Computed properties of Al5As3Sb2 (I-4m2)

Al5As3Sb2 was derived from In5As3Sb2 (I-4m2; itself made from InAs by substitution) by replacing In by Al.

The geometry is from r2SCAN (our DFT code, 500 eV cutoff) under symmetry constraints. Single-point runs followed with the hybrid HSE06 (VASP).

Computing times, on virtual CPUs of a shared AMD EPYC server
Method | k-points | One run
r2SCAN (our DFT code) | 6×6×6 | 66 s on 1 CPU
LAK (VASP) | 6×6×6 | not given
HSE06 (VASP) | 4×4×4 | not given
revPBE0 (VASP) | 4×4×4 | not given
One run is the wall time to compute the 10-atom cell from scratch, at fixed geometry with those k-points, plus any analysis of its bands, orbitals and charges, which differs between methods.

Spin-orbit coupling is left out of the properties listed below, though the crystal holds Sb. For the thermal conductivity, force constants were fitted to randomly displaced supercells, with k-meshes of their own, for the phonons' Boltzmann equation with three-phonon, four-phonon and isotope scattering. The crystal is perfect, ordered and at its 0 K volume, and conduction and scattering by electrons are left out. With r2SCAN or PBEsol, half of about 90 measured crystals came within a fifth and nine in ten within a factor of 2, not counting the softest and most anharmonic, for which no value is given. A random alloy can conduct several times less than an ordered one, and tens of times less if its masses differ widely. A learned potential lacks long-range dipole forces, and is typically 10 to 25% from DFT.

The crystal is tetragonal (I-4m2). Its primitive cell in extended XYZ format, in Å:
10
Lattice="0 -4.1613 0 -4.1613 0 0 2.0807 -2.0807 -14.6562" pbc="T T T"
As 0 0 0
As -2.081 -2.081 -2.737
As 0 -4.161 -11.919
Al 0 -2.081 -1.367
Al -2.081 -4.161 -4.114
Al 0 -2.081 -7.328
Al -2.081 -4.161 -10.543
Al 0 -2.081 -13.289
Sb 0 -4.161 -5.722
Sb -2.081 -2.081 -8.934

Band gap (eV): r2SCAN gives 1.33, HSE06 gives 1.62
Formation energy (eV/atom): r2SCAN gives −0.455
Volume per atom (Å³): r2SCAN gives 25.38
Mean lattice thermal conductivity at 300 K (W/(m K)): r2SCAN gives 37.2

In r2SCAN the gap is direct; the valence edge is mainly Sb p and As p; the conduction edge is mainly Al p and As s. The machine-learned potential PET-OMAD-S+D3(BJ) disagrees on the formation energy, giving −0.205 eV/atom. revPBE0 typically makes a semiconductor's gap 0.6 eV too wide. The hybrid revPBE0 in the program VASP disagrees on the band gap, giving 2.34 eV.

At 0 K, r2SCAN finds no imaginary vibration at the zone centre.